MnCuGa (P-6m2)

The starting structure is a calculated one from the Alexandria database (agm001265076).

Method
Our DFT code relaxed the cell in PBEsol, with our DFT code's soft PAW datasets, plane waves to 420 eV, Gaussian smearing of 0.1 eV. That geometry also served for the hybrid HSE06 (our DFT code) and r2SCAN (VASP). A copy was also relaxed with the machine-learned potential PET-OMat-S.

Computing times, on virtual CPUs of a shared Intel Xeon server
Method | k-points | One run
PBEsol (our DFT code) | 11×11×15 | 97 s on 1 CPU
r2SCAN (VASP) | 11×11×15 | not given
HSE06 (our DFT code) | 10×10×14 | 2 min on 8 CPUs
HSEsol (our DFT code) | 10×10×14 | 81 s on 8 CPUs
PET-OMat-S | n/a | under 1 s on 1 CPU
PBEsol+DMFT (w2dynamics) | 12×10×10 | not given
One run is the wall time to compute the 3-atom cell from scratch, at fixed geometry with those k-points, plus any analysis of its bands, orbitals and charges, which differs between methods. DMFT's k-points and times are for primitive cells, which can have fewer atoms, and one run covers its bands and all the iterations of its loop.

The formation energy's elemental references include antiferromagnetic fcc Mn. HSE06 tends to make a metal's bands too wide and its moments too large, so a GGA is often nearer to measurement. The density of states is a broadened average over interpolated bands, and can be 20% or more from the value at the Fermi level itself. Bulk MnCuGa was computed with parallel spins. At its relaxed geometry under PBEsol, the lower of two antiparallel starts ends about 90 meV per magnetic atom higher, and no other order was tried.

Properties
Property | Method and value
Formation energy (eV/atom) | PBEsol gives −0.042, PET-OMat-S gives −0.057
Spin moment per atom (μB) | PBEsol gives 0.95, HSE06 gives 1.28, r2SCAN gives 1.17
Volume per atom (Å³) | PBEsol gives 12.75, PET-OMat-S gives 13.53
Bulk modulus (GPa) | PBEsol gives 133, PET-OMat-S gives 101
Density of states at E_F (states/eV per atom) | PBEsol gives 0.49, HSE06 gives 0.34, r2SCAN gives 0.47
Shear modulus (GPa) | PBEsol gives 72, PET-OMat-S gives 56

It has no band gap in PBEsol, and the states at the Fermi level are mainly Mn d. It has none in HSE06 or HSEsol either. Dynamical mean-field theory (PBEsol+DMFT in w2dynamics; U = 6 eV and J = 0.76 eV on Mn d) describes the paramagnet at 600 K. Such results depend on U and J. The paramagnet is a bad metal, in which d electrons of Mn scatter too strongly to form quasiparticles, so it has no mass enhancement. It has unscreened d moments of up to 3.1 μB.

Stability
At 0 K, PBEsol finds no imaginary vibration at the zone centre.

Structure
The crystal is hexagonal (P-6m2). Its primitive cell in JSON:
{"lattice_angstrom": [[4.0737, 0.0, 0.0], [-2.0369, 3.5279, 0.0], [0.0, 0.0, 2.6605]], "species": ["Mn", "Cu", "Ga"], "fractional": [[0.0, 0.0, 0.0], [0.3333, 0.6667, 0.5], [0.6667, 0.3333, 0.5]]}